Relaxed structures: C20H12Br2N4O4

In C20H12Br2N4O4, every Br atom was replaced by Cl or I. Each began in the structure of C20H12Br2N4O4, and the atoms and the lattice relaxed within its symmetry.

C20H12Br2N4O4 (Cc), relaxed in rVV10 (our DFT code):
{"group": "Cc", "cell": {"a": 10.774, "b": 9.374, "c": 18.21, "beta": 97.14}, "sites": [["Br", "4a", 0.2721, 0.1694, 0.0965], ["Br", "4a", 0.4396, 0.156, 0.5341], ["C", "4a", 0.0435, 0.2151, 0.4444], ["C", "4a", 0.059, 0.0123, 0.8503], ["C", "4a", 0.104, 0.4835, 0.2069], ["C", "4a", 0.1048, 0.398, 0.6605], ["C", "4a", 0.1088, 0.0929, 0.4699], ["C", "4a", 0.1146, 0.0243, 0.9229], ["C", "4a", 0.1686, 0.4934, 0.278], ["C", "4a", 0.1723, 0.2771, 0.6856], ["C", "4a", 0.2365, 0.2769, 0.7576], ["C", "4a", 0.2999, 0.417, 0.0083], ["C", "4a", 0.3119, 0.1507, 0.7848], ["C", "4a", 0.3197, 0.3613, 0.0783], ["C", "4a", 0.3243, 0.0954, 0.2819], ["C", "4a", 0.338, 0.4304, 0.4923], ["C", "4a", 0.3813, 0.4422, 0.1399], ["C", "4a", 0.3957, 0.3493, 0.553], ["C", "4a", 0.4044, 0.0939, 0.3489], ["C", "4a", 0.4133, 0.1518, 0.8429], ["C", "4a", 0.4196, 0.401, 0.6256], ["C", "4a", 0.486, 0.2784, 0.8713], ["H", "4a", 0.0342, 0.3068, 0.4798], ["H", "4a", 0.0538, 0.4009, 0.605], ["H", "4a", 0.0549, 0.3856, 0.1884], ["H", "4a", 0.0591, 0.0953, 0.8086], ["H", "4a", 0.1544, 0.0876, 0.5266], ["H", "4a", 0.1616, 0.1226, 0.9421], ["H", "4a", 0.1713, 0.4054, 0.3174], ["H", "4a", 0.1783, 0.1833, 0.6511], ["H", "4a", 0.251, 0.3886, 0.9006], ["H", "4a", 0.2995, 0.1947, 0.2525], ["H", "4a", 0.4298, 0.1917, 0.3794], ["H", "4a", 0.4715, 0.3834, 0.7678], ["N", "4a", 0.2314, 0.3894, 0.8039], ["N", "4a", 0.2754, 0.0254, 0.7525], ["N", "4a", 0.4518, 0.0286, 0.8769], ["N", "4a", 0.5, 0.3912, 0.826], ["O", "4a", 0.2483, 0.3411, 0.9513], ["O", "4a", 0.3154, 0.3893, 0.4265], ["O", "4a", 0.4059, 0.3948, 0.2035], ["O", "4a", 0.4685, 0.331, 0.6811]]}

C20H12Cl2N4O4 (Cc), relaxed in r2SCAN+D3(BJ) (VASP):
{"group": "Cc", "cell": {"a": 10.613, "b": 9.279, "c": 17.931, "beta": 98.45}, "sites": [["C", "4a", 0.0491, 0.2162, 0.4475], ["C", "4a", 0.0617, 0.0134, 0.853], ["C", "4a", 0.0982, 0.4807, 0.2043], ["C", "4a", 0.0983, 0.4006, 0.6572], ["C", "4a", 0.117, 0.0942, 0.4737], ["C", "4a", 0.1213, 0.0241, 0.9265], ["C", "4a", 0.1647, 0.491, 0.2768], ["C", "4a", 0.1676, 0.2793, 0.6828], ["C", "4a", 0.2337, 0.2788, 0.7561], ["C", "4a", 0.3001, 0.416, 0.0066], ["C", "4a", 0.3104, 0.1519, 0.784], ["C", "4a", 0.3183, 0.3598, 0.0777], ["C", "4a", 0.322, 0.0955, 0.2808], ["C", "4a", 0.3403, 0.4317, 0.4911], ["C", "4a", 0.3799, 0.4428, 0.1405], ["C", "4a", 0.3987, 0.3488, 0.5528], ["C", "4a", 0.4034, 0.0946, 0.3495], ["C", "4a", 0.4134, 0.1522, 0.8439], ["C", "4a", 0.4202, 0.4012, 0.6265], ["C", "4a", 0.4881, 0.279, 0.8734], ["Cl", "4a", 0.2728, 0.1864, 0.0945], ["Cl", "4a", 0.4423, 0.1744, 0.5352], ["H", "4a", 0.041, 0.3093, 0.4826], ["H", "4a", 0.0454, 0.4041, 0.6008], ["H", "4a", 0.0481, 0.3823, 0.1858], ["H", "4a", 0.0603, 0.0974, 0.8112], ["H", "4a", 0.166, 0.09, 0.531], ["H", "4a", 0.1681, 0.4031, 0.3168], ["H", "4a", 0.1698, 0.1224, 0.9461], ["H", "4a", 0.1731, 0.1849, 0.6481], ["H", "4a", 0.2507, 0.3855, 0.8962], ["H", "4a", 0.296, 0.1948, 0.2506], ["H", "4a", 0.4291, 0.1931, 0.3806], ["H", "4a", 0.4706, 0.385, 0.7689], ["N", "4a", 0.0007, 0.1075, 0.328], ["N", "4a", 0.2288, 0.3913, 0.803], ["N", "4a", 0.273, 0.0264, 0.7508], ["N", "4a", 0.4519, 0.0282, 0.8784], ["O", "4a", 0.2481, 0.3402, 0.9485], ["O", "4a", 0.319, 0.391, 0.4243], ["O", "4a", 0.403, 0.3961, 0.2053], ["O", "4a", 0.4695, 0.3312, 0.6834]]}

C20H12I2N4O4 (Cc), relaxed in r2SCAN+D3(BJ) (VASP):
{"group": "Cc", "cell": {"a": 11.014, "b": 9.773, "c": 18.044, "beta": 93.39}, "sites": [["C", "4a", 0.0365, 0.1954, 0.4383], ["C", "4a", 0.0508, 0.0218, 0.8432], ["C", "4a", 0.0977, 0.0776, 0.4617], ["C", "4a", 0.1032, 0.0341, 0.9144], ["C", "4a", 0.1146, 0.4102, 0.6693], ["C", "4a", 0.1153, 0.4753, 0.2149], ["C", "4a", 0.1772, 0.4838, 0.2841], ["C", "4a", 0.1782, 0.2942, 0.6929], ["C", "4a", 0.2407, 0.2954, 0.7624], ["C", "4a", 0.3003, 0.4232, 0.0087], ["C", "4a", 0.3134, 0.1749, 0.7873], ["C", "4a", 0.3201, 0.3654, 0.0771], ["C", "4a", 0.3261, 0.06, 0.2844], ["C", "4a", 0.3366, 0.43, 0.4941], ["C", "4a", 0.382, 0.438, 0.1376], ["C", "4a", 0.3942, 0.3571, 0.5541], ["C", "4a", 0.4062, 0.0579, 0.3471], ["C", "4a", 0.4124, 0.1765, 0.8412], ["C", "4a", 0.4179, 0.4116, 0.6248], ["C", "4a", 0.4818, 0.2983, 0.867], ["H", "4a", 0.0277, 0.2829, 0.4743], ["H", "4a", 0.0518, 0.1004, 0.8011], ["H", "4a", 0.0658, 0.412, 0.6154], ["H", "4a", 0.0687, 0.3819, 0.1973], ["H", "4a", 0.1399, 0.072, 0.5173], ["H", "4a", 0.1474, 0.1285, 0.9323], ["H", "4a", 0.1798, 0.3995, 0.3232], ["H", "4a", 0.183, 0.2039, 0.6585], ["H", "4a", 0.254, 0.3997, 0.9014], ["H", "4a", 0.3002, 0.1552, 0.2569], ["H", "4a", 0.4346, 0.1513, 0.3756], ["H", "4a", 0.4686, 0.3975, 0.7634], ["I", "4a", 0.2762, 0.162, 0.0943], ["I", "4a", 0.4332, 0.1519, 0.5379], ["N", "4a", 0.2366, 0.4041, 0.8082], ["N", "4a", 0.2778, 0.0549, 0.7571], ["N", "4a", 0.4512, 0.0594, 0.8733], ["N", "4a", 0.495, 0.4059, 0.8211], ["O", "4a", 0.2506, 0.3541, 0.9524], ["O", "4a", 0.3128, 0.386, 0.4302], ["O", "4a", 0.4084, 0.3877, 0.1991], ["O", "4a", 0.4652, 0.348, 0.6798]]}
